Crystal record: SrMgTl2Cl6 (R-3)

The starting structure is a calculated one from the Alexandria database (agm004963246).

How was it computed?
Structure relaxed by r2SCAN in our DFT code. Relaxed separately: the hybrid HSE06 (our DFT code) and PBEsol (our DFT code).

Computing times, on virtual CPUs of a shared AMD EPYC server
Method | k-points | One run
r2SCAN (our DFT code) | 4×4×4 | 34 s on 1 CPU
PBEsol (our DFT code) | 4×4×4 | 14 s on 1 CPU
r2SCAN+rVV10+SOC (our DFT code) | 4×4×4 | 27 s on 2 CPUs
DSH (VASP) | 3×3×3 | not given
HSE06 (our DFT code) | 2×2×2 | 32 s on 1 CPU
One run is the wall time to compute the 10-atom cell from scratch, at fixed geometry with those k-points, plus any analysis of its bands, orbitals and charges, which differs between methods. One run of DSH (VASP) leaves out the run for its permittivity. Semilocal runs correct the energies, forces and stresses of HSE06 (our DFT code) for a coarse k-mesh, and a single run's time leaves them out.

Spin-orbit coupling is left out of the properties listed below, though the crystal holds Tl. The HSE06 k-mesh is coarse, which can put its gap about 0.05 eV off.

Where are the atoms?
The crystal is trigonal (R-3). Its primitive cell in POSCAR format:
SrMgTl2Cl6
1.0
3.7749 2.1794 5.8467
-3.7749 2.1794 5.8467
0 -4.3589 5.8467
Mg Cl Sr Tl
1 6 1 2
Direct
0.5 0.5 0.5
0.2812 0.6587 0.8076
0.7188 0.3413 0.1924
0.8076 0.2812 0.6587
0.1924 0.7188 0.3413
0.6587 0.8076 0.2812
0.3413 0.1924 0.7188
0 0 0
0.268 0.268 0.268
0.732 0.732 0.732

Sr has 6 Cl at 2.86 Å; Mg has 6 Cl at 2.51 Å; Tl has 6 Cl at 3.24 to 3.33 Å.

What does the calculation predict?
Property | Method and value
Band gap (eV) | r2SCAN gives 4.75, HSE06 gives 5.38, PBEsol gives 4.13
Formation energy (eV/atom) | r2SCAN gives −1.967, HSE06 gives −1.826, PBEsol gives −1.723
Volume per atom (Å³) | r2SCAN gives 28.86, HSE06 gives 29.44, PBEsol gives 28.11
Mean static permittivity | r2SCAN gives 12.7, PBEsol gives 12.0
Bulk modulus (GPa) | HSE06 gives 24, PBEsol gives 25
Harmonic-mean electron mass (m_e) | PBEsol gives 0.634

In r2SCAN the gap is nearly direct; the valence edge is mainly Cl p and Tl s; the conduction edge is mainly Tl p.

What is known of its stability?
At 0 K, r2SCAN finds no imaginary vibration at the zone centre, though GAM in the program VASP finds almost no stiffness against one strain.